Relaxed structures: CaMgP

In CaMgP, one Mg atom in 10 was replaced by Zn, In or Pb. All runs used one cell of 30 atoms, in which the atoms and the lattice relaxed.

CaMgP (I4/mmm), relaxed in HSEsol (our DFT code):
{"group": "I4/mmm", "cell": {"a": 4.098, "c": 14.843}, "sites": [["Ca", "4e", 0, 0, 0.1722], ["Mg", "4c", 0, 0.5, 0], ["P", "4e", 0, 0, 0.3714]]}

CaMgP (I4/mmm), relaxed in LDA (CP2K):
{"group": "I4/mmm", "cell": {"a": 4.079, "c": 14.832}, "sites": [["Ca", "4e", 0, 0, 0.1731], ["Mg", "4c", 0, 0.5, 0], ["P", "4e", 0, 0, 0.3695]]}

Zn substituting for Mg in CaMgP (I4/mmm), 1 in 10, relaxed in r2SCAN (our DFT code):
{"group": "C2/m", "cell": {"a": 12.901, "b": 14.964, "c": 9.138, "beta": 134.21}, "sites": [["Ca", "4g", 0, 0.327, 0], ["Ca", "8j", 0.0975, 0.1713, 0.4016], ["Ca", "8j", 0.1996, 0.3287, 0.8007], ["Mg", "2d", 0, 0.5, 0.5], ["Mg", "4i", 0.0902, 0.5, 0.8909], ["Mg", "4i", 0.1043, 0, 0.8897], ["Mg", "4i", 0.1987, 0, 0.2901], ["Mg", "4i", 0.211, 0.5, 0.3032], ["P", "4g", 0, 0.1252, 0], ["P", "8j", 0.1057, 0.3726, 0.4051], ["P", "8j", 0.2057, 0.1327, 0.8079], ["Zn", "2c", 0, 0, 0.5]]}

Zn substituting for Mg in CaMgP (I4/mmm), 1 in 10, relaxed in PBEsol (our DFT code):
{"group": "C2/m", "cell": {"a": 12.803, "b": 14.855, "c": 9.067, "beta": 134.34}, "sites": [["Ca", "4g", 0, 0.3267, 0], ["Ca", "8j", 0.0977, 0.1718, 0.4014], ["Ca", "8j", 0.1996, 0.3281, 0.8008], ["Mg", "2d", 0, 0.5, 0.5], ["Mg", "4i", 0.092, 0.5, 0.8933], ["Mg", "4i", 0.1025, 0, 0.8888], ["Mg", "4i", 0.1988, 0, 0.2907], ["Mg", "4i", 0.2111, 0.5, 0.3053], ["P", "4g", 0, 0.1263, 0], ["P", "8j", 0.1048, 0.3719, 0.4042], ["P", "8j", 0.2046, 0.1326, 0.8062], ["Zn", "2c", 0, 0, 0.5]]}

Zn substituting for Mg in CaMgP (I4/mmm), 1 in 10, relaxed in HSEsol (our DFT code):
{"group": "C2/m", "cell": {"a": 12.806, "b": 14.858, "c": 9.073, "beta": 134.2}, "sites": [["Ca", "4g", 0, 0.327, 0], ["Ca", "8j", 0.0976, 0.1715, 0.4014], ["Ca", "8j", 0.1994, 0.3286, 0.8006], ["Mg", "2d", 0, 0.5, 0.5], ["Mg", "4i", 0.0912, 0.5, 0.892], ["Mg", "4i", 0.1042, 0, 0.8908], ["Mg", "4i", 0.1992, 0, 0.2908], ["Mg", "4i", 0.2098, 0.5, 0.3025], ["P", "4g", 0, 0.125, 0], ["P", "8j", 0.1057, 0.3726, 0.4051], ["P", "8j", 0.2052, 0.1325, 0.8072], ["Zn", "2c", 0, 0, 0.5]]}

Zn substituting for Mg in CaMgP (I4/mmm), 1 in 10, relaxed in LDA (CP2K):
{"group": "C2/m", "cell": {"a": 12.741, "b": 14.827, "c": 9.024, "beta": 134.29}, "sites": [["Ca", "4g", 0, 0.3263, 0], ["Ca", "8j", 0.0977, 0.1721, 0.4017], ["Ca", "8j", 0.1996, 0.3279, 0.8009], ["Mg", "2d", 0, 0.5, 0.5], ["Mg", "4i", 0.091, 0.5, 0.8919], ["Mg", "4i", 0.101, 0, 0.8842], ["Mg", "4i", 0.1987, 0, 0.289], ["Mg", "4i", 0.2126, 0.5, 0.3074], ["P", "4g", 0, 0.1274, 0], ["P", "8j", 0.105, 0.3704, 0.4045], ["P", "8j", 0.2043, 0.134, 0.8057], ["Zn", "2c", 0, 0, 0.5]]}

In substituting for Mg in CaMgP (I4/mmm), 1 in 10, relaxed in r2SCAN (our DFT code):
{"group": "C2/m", "cell": {"a": 12.99, "b": 14.97, "c": 9.203, "beta": 134.3}, "sites": [["Ca", "4g", 0, 0.3265, 0], ["Ca", "8j", 0.0992, 0.1724, 0.4012], ["Ca", "8j", 0.1992, 0.3283, 0.799], ["In", "2c", 0, 0, 0.5], ["Mg", "2d", 0, 0.5, 0.5], ["Mg", "4i", 0.0967, 0.5, 0.8949], ["Mg", "4i", 0.1054, 0, 0.9052], ["Mg", "4i", 0.1966, 0.5, 0.2915], ["Mg", "4i", 0.2028, 0, 0.2981], ["P", "4g", 0, 0.1264, 0], ["P", "8j", 0.1045, 0.3722, 0.4036], ["P", "8j", 0.2073, 0.1335, 0.8111]]}

In substituting for Mg in CaMgP (I4/mmm), 1 in 10, relaxed in PBEsol (our DFT code):
{"group": "C2/m", "cell": {"a": 12.886, "b": 14.86, "c": 9.127, "beta": 134.33}, "sites": [["Ca", "4g", 0, 0.3261, 0], ["Ca", "8j", 0.0991, 0.1729, 0.4011], ["Ca", "8j", 0.199, 0.3279, 0.7987], ["In", "2c", 0, 0, 0.5], ["Mg", "2d", 0, 0.5, 0.5], ["Mg", "4i", 0.0968, 0.5, 0.8949], ["Mg", "4i", 0.1056, 0, 0.9054], ["Mg", "4i", 0.1967, 0.5, 0.2914], ["Mg", "4i", 0.2026, 0, 0.2984], ["P", "4g", 0, 0.1266, 0], ["P", "8j", 0.1045, 0.3718, 0.4034], ["P", "8j", 0.2069, 0.1336, 0.8106]]}

Pb substituting for Mg in CaMgP (I4/mmm), 1 in 10, relaxed in r2SCAN (our DFT code):
{"group": "C2/m", "cell": {"a": 13.103, "b": 14.989, "c": 9.28, "beta": 134.59}, "sites": [["Ca", "4g", 0, 0.3262, 0], ["Ca", "8j", 0.1001, 0.1721, 0.4016], ["Ca", "8j", 0.1992, 0.328, 0.7973], ["Mg", "2d", 0, 0.5, 0.5], ["Mg", "4i", 0.1021, 0, 0.9113], ["Mg", "4i", 0.1023, 0.5, 0.8995], ["Mg", "4i", 0.1894, 0.5, 0.2884], ["Mg", "4i", 0.2044, 0, 0.3049], ["P", "4g", 0, 0.1282, 0], ["P", "8j", 0.1015, 0.3715, 0.4012], ["P", "8j", 0.2093, 0.1339, 0.8143], ["Pb", "2c", 0, 0, 0.5]]}

Pb substituting for Mg in CaMgP (I4/mmm), 1 in 10, relaxed in PBEsol (our DFT code):
{"group": "C2/m", "cell": {"a": 12.975, "b": 14.872, "c": 9.19, "beta": 134.5}, "sites": [["Ca", "4h", 0, 0.1744, 0.5], ["Ca", "8j", 0.0999, 0.3272, 0.9017], ["Ca", "8j", 0.1989, 0.1725, 0.2969], ["Mg", "2a", 0, 0, 0], ["Mg", "4i", 0.1008, 0, 0.3975], ["Mg", "4i", 0.1045, 0.5, 0.4123], ["Mg", "4i", 0.1896, 0, 0.7865], ["Mg", "4i", 0.2039, 0.5, 0.8041], ["P", "4h", 0, 0.372, 0.5], ["P", "8j", 0.1024, 0.129, 0.9017], ["P", "8j", 0.2093, 0.366, 0.3146], ["Pb", "2b", 0, 0.5, 0]]}

Pb substituting for Mg in CaMgP (I4/mmm), 1 in 10, relaxed in HSEsol (our DFT code):
{"group": "C2/m", "cell": {"a": 13.008, "b": 14.884, "c": 9.209, "beta": 134.63}, "sites": [["Ca", "4g", 0, 0.3261, 0], ["Ca", "8j", 0.1, 0.1723, 0.4015], ["Ca", "8j", 0.1993, 0.3279, 0.7975], ["Mg", "2d", 0, 0.5, 0.5], ["Mg", "4i", 0.102, 0.5, 0.8992], ["Mg", "4i", 0.1029, 0, 0.9117], ["Mg", "4i", 0.1894, 0.5, 0.2879], ["Mg", "4i", 0.2039, 0, 0.3044], ["P", "4g", 0, 0.1283, 0], ["P", "8j", 0.1016, 0.3714, 0.4014], ["P", "8j", 0.2087, 0.1339, 0.8131], ["Pb", "2c", 0, 0, 0.5]]}

Pb substituting for Mg in CaMgP (I4/mmm), 1 in 10, relaxed in LDA (CP2K):
{"group": "C2/m", "cell": {"a": 12.902, "b": 14.843, "c": 9.146, "beta": 134.43}, "sites": [["Ca", "4g", 0, 0.3253, 0], ["Ca", "8j", 0.0998, 0.1727, 0.4021], ["Ca", "8j", 0.1988, 0.3271, 0.797], ["Mg", "2d", 0, 0.5, 0.5], ["Mg", "4i", 0.1008, 0.5, 0.8969], ["Mg", "4i", 0.1039, 0, 0.9116], ["Mg", "4i", 0.1901, 0.5, 0.2863], ["Mg", "4i", 0.2041, 0, 0.3041], ["P", "4g", 0, 0.1296, 0], ["P", "8j", 0.1023, 0.3694, 0.4018], ["P", "8j", 0.2082, 0.1347, 0.8133], ["Pb", "2c", 0, 0, 0.5]]}
